Relaxed structures: Fe3Al2Si

In Fe3Al2Si, one Fe atom in 27 (8-fold site) was replaced by Cu or Ru. All runs used one cell of 54 atoms, in which the atoms and the lattice relaxed.

Cu substituting for Fe (8-fold site) in Fe3Al2Si (P-3m1), 1 in 27, spin-polarized, relaxed in PBEsol:
{"group": "R-3m", "cell": {"a": 11.866, "c": 14.604}, "sites": [["Al", "18h", 0.1063, 0.5532, 0.7207], ["Al", "18h", 0.1102, 0.5551, 0.0526], ["Al", "18h", 0.1111, 0.2221, 0.7195], ["Cu", "3a", 0, 0, 0], ["Fe", "6c", 0, 0, 0.3357], ["Fe", "18f", 0, 0.3329, 0], ["Fe", "18h", 0.1103, 0.2205, 0.5512], ["Fe", "18h", 0.1104, 0.2209, 0.8853], ["Fe", "18h", 0.111, 0.222, 0.2181], ["Si", "3b", 0, 0, 0.5], ["Si", "6c", 0, 0, 0.1742], ["Si", "18g", 0, 0.3332, 0.5]]}

Cu substituting for Fe (8-fold site) in Fe3Al2Si (P-3m1), 1 in 27, spin-polarized, relaxed in r2SCAN (doubtful):
{"group": "R-3m", "cell": {"a": 11.928, "c": 14.67}, "sites": [["Al", "18h", 0.1069, 0.5534, 0.7212], ["Al", "18h", 0.1082, 0.5541, 0.0485], ["Al", "18h", 0.1108, 0.2216, 0.722], ["Cu", "3a", 0, 0, 0], ["Fe", "6c", 0, 0, 0.3371], ["Fe", "18f", 0, 0.332, 0], ["Fe", "18h", 0.1082, 0.2163, 0.5474], ["Fe", "18h", 0.1091, 0.2183, 0.8872], ["Fe", "18h", 0.1095, 0.5548, 0.8842], ["Si", "3b", 0, 0, 0.5], ["Si", "6c", 0, 0, 0.1752], ["Si", "18g", 0, 0.3408, 0.5]]}

Ru substituting for Fe (8-fold site) in Fe3Al2Si (P-3m1), 1 in 27, spin-polarized, relaxed in PBEsol:
{"group": "R-3m", "cell": {"a": 11.888, "c": 14.604}, "sites": [["Al", "18h", 0.1068, 0.5534, 0.7204], ["Al", "18h", 0.1108, 0.2216, 0.719], ["Al", "18h", 0.1111, 0.2222, 0.3864], ["Fe", "6c", 0, 0, 0.3342], ["Fe", "18f", 0, 0.334, 0], ["Fe", "18h", 0.1095, 0.5547, 0.5508], ["Fe", "18h", 0.1106, 0.2212, 0.5514], ["Fe", "18h", 0.111, 0.5555, 0.8853], ["Ru", "3a", 0, 0, 0], ["Si", "3b", 0, 0, 0.5], ["Si", "6c", 0, 0, 0.1705], ["Si", "18g", 0, 0.3324, 0.5]]}

Ru substituting for Fe (8-fold site) in Fe3Al2Si (P-3m1), 1 in 27, spin-polarized, relaxed in r2SCAN:
{"group": "R-3m", "cell": {"a": 11.946, "c": 14.655}, "sites": [["Al", "18h", 0.104, 0.552, 0.7215], ["Al", "18h", 0.1086, 0.2172, 0.7154], ["Al", "18h", 0.1104, 0.5552, 0.0533], ["Fe", "6c", 0, 0, 0.336], ["Fe", "18f", 0, 0.3335, 0], ["Fe", "18h", 0.1002, 0.5501, 0.5473], ["Fe", "18h", 0.1099, 0.2199, 0.5515], ["Fe", "18h", 0.1105, 0.221, 0.2182], ["Ru", "3a", 0, 0, 0], ["Si", "3b", 0, 0, 0.5], ["Si", "6c", 0, 0, 0.1749], ["Si", "18g", 0, 0.3244, 0.5]]}
